Relaxed structures: Hf3TiS7Se

One point defect at a time was put into Hf3TiS7Se: S vacancy (site 3 of 7); Se-on-S antisite (site 3 of 7); S vacancy (site 6 of 7). The perfect cell has 36 atoms. Its lattice was held, and the atoms relaxed.

Hf3TiS7Se (Cm), relaxed in r2SCAN+D3(BJ):
{"group": "Cm", "cell": {"a": 13.35, "b": 3.596, "c": 12.429, "beta": 117.85}, "sites": [["Hf", "2a", 0.0006, 0.5, 0.2484], ["Hf", "2a", 0.0011, 0, 0.9951], ["Hf", "2a", 0.0029, 0, 0.5076], ["S", "2a", 0.1195, 0, 0.8868], ["S", "2a", 0.1215, 0, 0.3964], ["S", "2a", 0.1221, 0.5, 0.6524], ["S", "2a", 0.1226, 0.5, 0.1418], ["S", "2a", 0.3783, 0.5, 0.1022], ["S", "2a", 0.3804, 0, 0.849], ["S", "2a", 0.3844, 0.5, 0.6172], ["Se", "2a", 0.3649, 0, 0.3517], ["Ti", "2a", 0.0014, 0.5, 0.7512]]}

Hf3TiS7Se (Cm), relaxed in rVV10:
{"group": "Cm", "cell": {"a": 13.366, "b": 3.635, "c": 12.563, "beta": 118.15}, "sites": [["Hf", "2a", 0.0005, 0.5, 0.2483], ["Hf", "2a", 0.001, 0, 0.9948], ["Hf", "2a", 0.0038, 0, 0.5083], ["S", "2a", 0.1214, 0, 0.8879], ["S", "2a", 0.1234, 0, 0.3972], ["S", "2a", 0.1241, 0.5, 0.1424], ["S", "2a", 0.1243, 0.5, 0.6538], ["S", "2a", 0.3764, 0.5, 0.1013], ["S", "2a", 0.3784, 0, 0.8478], ["S", "2a", 0.3829, 0.5, 0.6164], ["Se", "2a", 0.3625, 0, 0.3507], ["Ti", "2a", 0.0013, 0.5, 0.7512]]}

A neutral S vacancy (site 3 of 7) in Hf3TiS7Se (Cm), 36-atom cell, spin-polarized, relaxed in r2SCAN+D3(BJ):
35
Lattice="6.6751 -5.3934 -0.0348 -6.6751 -5.3934 0.0348 -0.9258 -5.3934 -10.9844" pbc="T T T"
S 3.501 -10.903 -9.976
S -3.174 -8.873 -9.941
S -3.153 -12.585 -9.782
S -0.166 -14.38 -9.373
S -0.166 -10.789 -9.373
S -0.083 -7.191 -9.419
Hf -2.471 -10.576 -8.482
Hf 4.204 -9.2 -8.517
Hf -2.273 -7.191 -8.207
Se -4.666 -10.854 -7.078
Se 2.009 -8.922 -7.113
Se -4.707 -7.191 -7.083
S -1.574 -9.066 -6.69
S -1.574 -5.316 -6.69
Hf -3.794 -9.014 -5.358
Hf -3.794 -5.369 -5.358
Hf 2.547 -7.191 -5.18
S 0.681 -10.812 -4.203
S 0.681 -3.571 -4.203
S 0.464 -7.191 -4.132
S 3.666 -8.949 -3.871
S 3.666 -5.433 -3.871
S -2.986 -7.191 -3.826
Ti 1.443 -9.016 -2.679
Ti -5.146 -7.191 -2.708
Ti 1.443 -5.366 -2.679
S -0.698 -1.798 -1.65
S -0.766 -9.007 -1.596
S -0.766 -5.376 -1.596
S 2.24 -7.191 -1.205
S -4.337 -5.426 -1.201
S 2.338 -3.563 -1.235
Hf 0.035 -7.191 -0.074
Hf -6.512 -5.403 -0.095
Hf 0.163 -3.586 -0.129

A neutral S vacancy (site 3 of 7) in Hf3TiS7Se (Cm), 36-atom cell, spin-polarized, relaxed in rVV10:
35
Lattice="6.6824 -5.452 -0.0692 -6.6824 -5.452 0.0692 -0.8707 -5.452 -11.0689" pbc="T T T"
S 3.536 -11.018 -10.086
S -3.147 -8.973 -10.017
S -3.106 -12.721 -9.872
S -0.009 -7.269 -9.483
S -0.09 -14.543 -9.44
S -0.09 -10.9 -9.44
Hf 4.26 -9.297 -8.614
Hf -2.423 -10.694 -8.545
Hf -2.24 -7.269 -8.238
Se 2.027 -9.021 -7.198
Se -4.656 -10.969 -7.129
Se -4.716 -7.269 -7.134
S -1.527 -9.163 -6.721
S -1.527 -5.375 -6.721
Hf -3.782 -9.102 -5.367
Hf -3.782 -5.436 -5.367
Hf 2.59 -7.269 -5.257
S 0.668 -10.911 -4.256
S 0.668 -3.627 -4.256
S 0.497 -7.269 -4.179
S 3.7 -9.043 -3.899
S 3.7 -5.495 -3.899
S -2.955 -7.269 -3.822
Ti 1.467 -9.141 -2.686
Ti -5.181 -7.269 -2.73
Ti 1.467 -5.398 -2.686
S -0.741 -1.817 -1.661
S -0.749 -9.101 -1.637
S -0.749 -5.437 -1.637
S 2.286 -7.269 -1.228
S -4.321 -5.459 -1.176
S 2.361 -3.628 -1.245
Hf 0.076 -7.269 -0.071
Hf -6.526 -5.484 -0.051
Hf 0.156 -3.602 -0.12

A neutral Se-on-S antisite (site 3 of 7) in Hf3TiS7Se (Cm), 36-atom cell, relaxed in r2SCAN+D3(BJ):
36
Lattice="6.6751 -5.3934 -0.0348 -6.6751 -5.3934 0.0348 -0.9258 -5.3934 -10.9844" pbc="T T T"
S 3.535 -10.796 -9.893
S -3.14 -8.98 -9.858
S -3.141 -12.585 -9.844
S -0.107 -14.385 -9.439
S -0.107 -10.784 -9.439
S -0.101 -7.191 -9.437
Hf -2.355 -10.771 -8.265
Hf 4.32 -9.005 -8.299
Hf -2.335 -7.191 -8.248
Se -4.752 -10.785 -7.102
Se 1.923 -8.99 -7.137
Se -4.74 -7.191 -7.103
S -1.582 -8.985 -6.627
S -1.582 -5.397 -6.627
Se -1.45 -12.585 -6.54
Hf -3.801 -8.987 -5.391
Hf 2.827 -7.191 -5.417
Hf -3.801 -5.395 -5.391
S 0.659 -10.787 -4.212
S 0.636 -7.191 -4.199
S 0.659 -3.596 -4.212
S 3.616 -8.988 -3.835
S -3.047 -7.191 -3.804
S 3.616 -5.394 -3.835
Ti 1.446 -8.994 -2.741
Ti -5.231 -7.191 -2.707
Ti 1.446 -5.389 -2.741
S -0.737 -8.991 -1.655
S -0.737 -5.392 -1.655
S -0.731 -1.798 -1.663
S 2.242 -7.191 -1.256
S 2.246 -3.594 -1.257
S -4.429 -5.395 -1.222
Hf 0.04 -7.191 -0.058
Hf 0.042 -3.596 -0.059
Hf -6.633 -5.393 -0.024

A neutral Se-on-S antisite (site 3 of 7) in Hf3TiS7Se (Cm), 36-atom cell, relaxed in rVV10:
36
Lattice="6.6824 -5.452 -0.0692 -6.6824 -5.452 0.0692 -0.8707 -5.452 -11.0689" pbc="T T T"
S 3.569 -10.915 -10.002
S -3.116 -12.721 -9.92
S -3.113 -9.075 -9.933
S -0.044 -14.54 -9.507
S -0.044 -10.902 -9.507
S -0.035 -7.269 -9.506
Hf 4.361 -9.102 -8.393
Hf -2.321 -10.888 -8.324
Hf -2.292 -7.269 -8.304
Se 1.932 -9.09 -7.217
Se -4.75 -10.9 -7.148
Se -4.732 -7.269 -7.148
S -1.53 -9.085 -6.664
S -1.53 -5.454 -6.664
Se -1.393 -12.721 -6.571
Hf 2.855 -7.269 -5.471
Hf -3.766 -9.084 -5.407
Hf -3.766 -5.455 -5.407
S 0.667 -10.904 -4.257
S 0.667 -3.634 -4.257
S 0.639 -7.269 -4.244
S 3.659 -9.084 -3.871
S 3.659 -5.455 -3.871
S -3.007 -7.269 -3.804
Ti 1.462 -9.093 -2.771
Ti 1.462 -5.446 -2.771
Ti -5.224 -7.269 -2.701
S -0.749 -9.089 -1.677
S -0.749 -5.449 -1.677
S -0.742 -1.817 -1.686
S 2.269 -7.269 -1.265
S 2.274 -3.633 -1.266
S -4.408 -5.453 -1.197
Hf 0.042 -7.269 -0.065
Hf 0.043 -3.636 -0.064
Hf -6.639 -5.45 0.006

A neutral S vacancy (site 6 of 7) in Hf3TiS7Se (Cm), 36-atom cell, spin-polarized, relaxed in r2SCAN+D3(BJ):
35
Lattice="6.6751 -5.3934 -0.0348 -6.6751 -5.3934 0.0348 -0.9258 -5.3934 -10.9844" pbc="T T T"
S -3.145 -12.509 -9.788
S 3.53 -10.863 -9.823
S -0.205 -10.704 -9.451
S -0.205 -7.274 -9.451
S -0.157 -14.382 -9.448
Hf 4.254 -8.989 -8.321
Hf -2.218 -10.995 -8.008
Hf -2.218 -6.983 -8.008
Se -4.672 -10.769 -7.174
Se -4.672 -7.209 -7.174
Se 1.903 -8.989 -7.15
S -1.562 -8.989 -6.689
S -1.543 -12.704 -6.536
S -1.543 -5.274 -6.536
Hf 2.742 -10.776 -5.35
Hf -3.797 -8.989 -5.363
Hf 2.742 -7.201 -5.35
S 0.669 -3.596 -4.262
S 0.571 -10.758 -4.23
S 0.571 -7.22 -4.23
S -3.001 -7.172 -3.863
S 3.674 -5.412 -3.898
S 3.602 -8.989 -3.846
Ti -5.211 -7.17 -2.76
Ti 1.465 -5.414 -2.795
Ti 1.374 -8.989 -2.736
S -0.788 -8.989 -1.636
S -0.764 -5.354 -1.628
S -0.764 -1.837 -1.628
S 2.223 -7.215 -1.259
S 2.434 -3.596 -1.325
S -4.452 -5.369 -1.224
Hf 0.34 -3.596 -0.293
Hf 0.023 -7.167 -0.083
Hf -6.653 -5.418 -0.048

A neutral S vacancy (site 6 of 7) in Hf3TiS7Se (Cm), 36-atom cell, spin-polarized, relaxed in rVV10:
35
Lattice="6.6824 -5.452 -0.0692 -6.6824 -5.452 0.0692 -0.8707 -5.452 -11.0689" pbc="T T T"
S -3.114 -12.647 -9.866
S 3.568 -10.978 -9.935
S -0.081 -14.539 -9.512
S -0.148 -10.822 -9.516
S -0.148 -7.351 -9.516
Hf 4.307 -9.087 -8.435
Hf -2.185 -11.111 -8.054
Hf -2.185 -7.062 -8.054
Se -4.676 -10.89 -7.226
Se 1.902 -9.087 -7.229
Se -4.676 -7.283 -7.226
S -1.528 -9.087 -6.708
S -1.491 -12.84 -6.569
S -1.491 -5.334 -6.569
Hf 2.787 -10.872 -5.418
Hf -3.807 -9.087 -5.381
Hf 2.787 -7.302 -5.418
S 0.581 -10.9 -4.28
S 0.581 -7.273 -4.28
S 0.657 -3.635 -4.297
S 3.68 -9.087 -3.894
S 3.689 -5.47 -3.912
S -2.993 -7.251 -3.843
Ti 1.469 -5.505 -2.851
Ti -5.214 -7.216 -2.782
Ti 1.435 -9.087 -2.738
S -0.793 -9.087 -1.662
S -0.764 -5.409 -1.657
S -0.764 -1.86 -1.657
S 2.269 -7.277 -1.263
S 2.434 -3.635 -1.337
S -4.413 -5.445 -1.194
Hf 0.334 -3.635 -0.274
Hf 0.037 -7.255 -0.097
Hf -6.645 -5.466 -0.028
